Relaxed structures: Pb3CdS2Se2

In Pb3CdS2Se2, every Cd atom was replaced by Mg or Sn. Each began in the structure of Pb3CdS2Se2, and the atoms and the lattice relaxed within its symmetry.

Pb3CdS2Se2 (R-3m), relaxed in HSE06 (our DFT code):
{"group": "R-3m", "cell": {"a": 4.197, "c": 41.194}, "sites": [["Cd", "3a", 0, 0, 0], ["Pb", "3b", 0, 0, 0.5], ["Pb", "6c", 0, 0, 0.2566], ["S", "6c", 0, 0, 0.3679], ["Se", "6c", 0, 0, 0.1218]]}

Pb3CdS2Se2 (R-3m), relaxed in LDA (CP2K):
{"group": "R-3m", "cell": {"a": 4.11, "c": 40.039}, "sites": [["Cd", "3a", 0, 0, 0], ["Pb", "3b", 0, 0, 0.5], ["Pb", "6c", 0, 0, 0.2562], ["S", "6c", 0, 0, 0.3682], ["Se", "6c", 0, 0, 0.1219]]}

Pb3MgS2Se2 (R-3m), relaxed in LDA (CP2K):
{"group": "R-3m", "cell": {"a": 4.066, "c": 40.236}, "sites": [["Mg", "3a", 0, 0, 0], ["Pb", "3b", 0, 0, 0.5], ["Pb", "6c", 0, 0, 0.2567], ["S", "6c", 0, 0, 0.3667], ["Se", "6c", 0, 0, 0.1216]]}

Pb3SnS2Se2 (R-3m), relaxed in PBEsol (our DFT code):
{"group": "R-3m", "cell": {"a": 4.213, "c": 41.269}, "sites": [["Pb", "3b", 0, 0, 0.5], ["Pb", "6c", 0, 0, 0.2544], ["S", "6c", 0, 0, 0.3714], ["Se", "6c", 0, 0, 0.1228], ["Sn", "3a", 0, 0, 0]]}

Pb3SnS2Se2 (R-3m), relaxed in r2SCAN (our DFT code):
{"group": "R-3m", "cell": {"a": 4.268, "c": 41.824}, "sites": [["Pb", "3b", 0, 0, 0.5], ["Pb", "6c", 0, 0, 0.2542], ["S", "6c", 0, 0, 0.3716], ["Se", "6c", 0, 0, 0.1229], ["Sn", "3a", 0, 0, 0]]}

Pb3SnS2Se2 (R-3m), relaxed in LDA (CP2K):
{"group": "R-3m", "cell": {"a": 4.154, "c": 40.683}, "sites": [["Pb", "3b", 0, 0, 0.5], ["Pb", "6c", 0, 0, 0.2539], ["S", "6c", 0, 0, 0.3719], ["Se", "6c", 0, 0, 0.123], ["Sn", "3a", 0, 0, 0]]}

Pb3MgS2Se2 (R-3m), held on the lattice of Pb3CdS2Se2, relaxed in HSE06 (our DFT code):
{"group": "R-3m", "cell": {"a": 4.197, "c": 41.194}, "sites": [["Mg", "3a", 0, 0, 0], ["Pb", "3b", 0, 0, 0.5], ["Pb", "6c", 0, 0, 0.2573], ["S", "6c", 0, 0, 0.366], ["Se", "6c", 0, 0, 0.1214]]}

Pb3MgS2Se2 (R-3m), held on the lattice of Pb3CdS2Se2, relaxed in PBEsol (our DFT code):
{"group": "R-3m", "cell": {"a": 4.154, "c": 40.69}, "sites": [["Mg", "3a", 0, 0, 0], ["Pb", "3b", 0, 0, 0.5], ["Pb", "6c", 0, 0, 0.2573], ["S", "6c", 0, 0, 0.3659], ["Se", "6c", 0, 0, 0.1213]]}

Pb3MgS2Se2 (R-3m), held on the lattice of Pb3CdS2Se2, relaxed in r2SCAN (our DFT code):
{"group": "R-3m", "cell": {"a": 4.198, "c": 41.269}, "sites": [["Mg", "3a", 0, 0, 0], ["Pb", "3b", 0, 0, 0.5], ["Pb", "6c", 0, 0, 0.2572], ["S", "6c", 0, 0, 0.366], ["Se", "6c", 0, 0, 0.1214]]}

Pb3MgS2Se2 (R-3m), held on the lattice of Pb3CdS2Se2, relaxed in LDA (CP2K):
{"group": "R-3m", "cell": {"a": 4.11, "c": 40.038}, "sites": [["Mg", "3a", 0, 0, 0], ["Pb", "3b", 0, 0, 0.5], ["Pb", "6c", 0, 0, 0.2567], ["S", "6c", 0, 0, 0.3667], ["Se", "6c", 0, 0, 0.1217]]}
